Relaxed structures: ScInAlN3

In ScInAlN3, one In atom in 4 was replaced by Zr, Sn or Pb. All runs used one cell of 24 atoms, in which the atoms and the lattice relaxed.

Zr substituting for In in ScInAlN3 (P3m1), 1 in 4, relaxed in LDA (VASP):
{"group": "P3m1", "cell": {"a": 6.17, "c": 7.594}, "sites": [["Al", "1c", "2/3", "1/3", 0.0043], ["Al", "3d", 0.1674, 0.3348, 0.0073], ["In", "3d", 0.5004, 0.0008, 0.6718], ["N", "1a", 0, 0, 0.1497], ["N", "1b", "1/3", "2/3", 0.8577], ["N", "1c", "2/3", "1/3", 0.4912], ["N", "3d", 0.001, 0.5005, 0.1492], ["N", "3d", 0.162, 0.324, 0.4942], ["N", "3d", 0.3305, 0.1652, 0.8583], ["Sc", "1b", "1/3", "2/3", 0.3236], ["Sc", "3d", 0.3343, 0.1671, 0.3209], ["Zr", "1a", 0, 0, 0.6683]]}

Sn substituting for In in ScInAlN3 (P3m1), 1 in 4, relaxed in LDA (VASP):
{"group": "P3m1", "cell": {"a": 6.179, "c": 7.592}, "sites": [["Al", "1c", "2/3", "1/3", 0.0095], ["Al", "3d", 0.1676, 0.3351, 0.0069], ["In", "3d", 0.5002, 0.0004, 0.6714], ["N", "1a", 0, 0, 0.149], ["N", "1b", "1/3", "2/3", 0.8591], ["N", "1c", "2/3", "1/3", 0.491], ["N", "3d", 0.1629, 0.3258, 0.4955], ["N", "3d", 0.3262, 0.1631, 0.8557], ["N", "3d", 0.5001, 0.0002, 0.148], ["Sc", "1b", "1/3", "2/3", 0.3249], ["Sc", "3d", 0.3342, 0.1671, 0.3211], ["Sn", "1a", 0, 0, 0.671]]}

Pb substituting for In in ScInAlN3 (P3m1), 1 in 4, spin-polarized, relaxed in LDA (VASP):
{"group": "P3m1", "cell": {"a": 6.232, "c": 7.652}, "sites": [["Al", "1c", "2/3", "1/3", 0.0069], ["Al", "3d", 0.1674, 0.3347, 0.0066], ["In", "3d", 0.5003, 0.0006, 0.6707], ["N", "1a", 0, 0, 0.1522], ["N", "1b", "1/3", "2/3", 0.8577], ["N", "1c", "2/3", "1/3", 0.4906], ["N", "3d", 0.0013, 0.5006, 0.1524], ["N", "3d", 0.1696, 0.3392, 0.482], ["N", "3d", 0.3443, 0.1722, 0.8685], ["Pb", "1a", 0, 0, 0.6723], ["Sc", "1b", "1/3", "2/3", 0.3188], ["Sc", "3d", 0.3337, 0.1669, 0.3202]]}
